Crystal record: Hf3Co6Al2In (Immm)

This crystal was derived from HfCo2Al (Fm-3m) by replacing 33.3% of the Al by In in an ordered pattern.

How was it computed?
r2SCAN: meta-GGA DFT (our DFT code), gave the structure
HSE06: hybrid DFT (our DFT code), relaxed for itself
PBEsol: plane-wave DFT (our DFT code), relaxed for itself
PBEsol+SOC: plane-wave DFT (VASP), at the r2SCAN geometry

Computing times, on virtual CPUs of a shared AMD EPYC server
Method | k-points | One run
r2SCAN (our DFT code) | 8×8×8 | 3.2 min on 2 CPUs
PBEsol (our DFT code) | 8×8×8 | 1.9 min on 2 CPUs
PBEsol+SOC (VASP) | 8×8×8 | not given
mBEEF (VASP) | 8×8×8 | not given
r2SCAN (our DFT code, second run) | 8×8×8 | 1.7 min on 2 CPUs
HSE06 (our DFT code) | 8×8×8 | 3.4 min on 16 CPUs
HSEsol (our DFT code) | 8×8×8 | 3.3 min on 16 CPUs
PBEsol+DMFT (w2dynamics) | 8×8×8 | not given
One run is the wall time to compute the 12-atom cell from scratch, at fixed geometry with those k-points, plus any analysis of its bands, orbitals and charges, which differs between methods. DMFT's k-points and times are for primitive cells, which can have fewer atoms, and one run covers its bands and all the iterations of its loop.

r2SCAN tends to overstate a metal's moments. HSE06 tends to make a metal's bands too wide and its moments too large, so a GGA is often nearer to measurement. The density of states is a broadened average over interpolated bands, and can be 20% or more from the value at the Fermi level itself. The spins were started parallel, and another order may lie lower.

Where are the atoms?
The crystal is orthorhombic, Immm (No. 71), with a = 4.291 Å, b = 6.078 Å, c = 12.875 Å. Its sites are In 2d (0, 1/2, 0); Al 4j (1/2, 0, 0.1672); Co 4h (1/2, 0.237, 0), 8l (0, 0.244, 0.1709); Hf 2a (0, 0, 0), 4i (0, 0, 0.3330).

What does the calculation predict?
Property | Method and value
Formation energy (eV/atom) | r2SCAN gives −0.452, PBEsol gives −0.486
Spin moment per atom (μB) | r2SCAN gives 0.25, HSE06 gives 0.72, PBEsol gives 0.25, PBEsol+SOC gives 0.25
Volume per atom (Å³) | r2SCAN gives 13.99, PBEsol gives 13.70
Bulk modulus (GPa) | PBEsol gives 182
Density of states within 0.4 eV of E_F (states/eV per atom) | r2SCAN gives 0.42, HSE06 gives 0.44, PBEsol gives 0.56, PBEsol+SOC gives 0.58
Shear modulus (GPa) | PBEsol gives 92
Debye temperature from elasticity (K) | PBEsol gives 407

It has no band gap in r2SCAN. It has none in HSE06 or HSEsol either. Dynamical mean-field theory (PBEsol+DMFT in w2dynamics; U = 7.3 eV and J = 0.88 eV on Co d) describes the paramagnet at 600 K. Such results depend on U and J. The paramagnet is a Fermi liquid. It has a mass enhancement of 1.8 and no large unscreened d moment.

What is known of its stability?
At 0 K, r2SCAN finds no imaginary vibration at the zone centre. Its r2SCAN energy of mixing from HfCo2Al and HfCo2In in the Fm-3m structure is +6 meV/atom.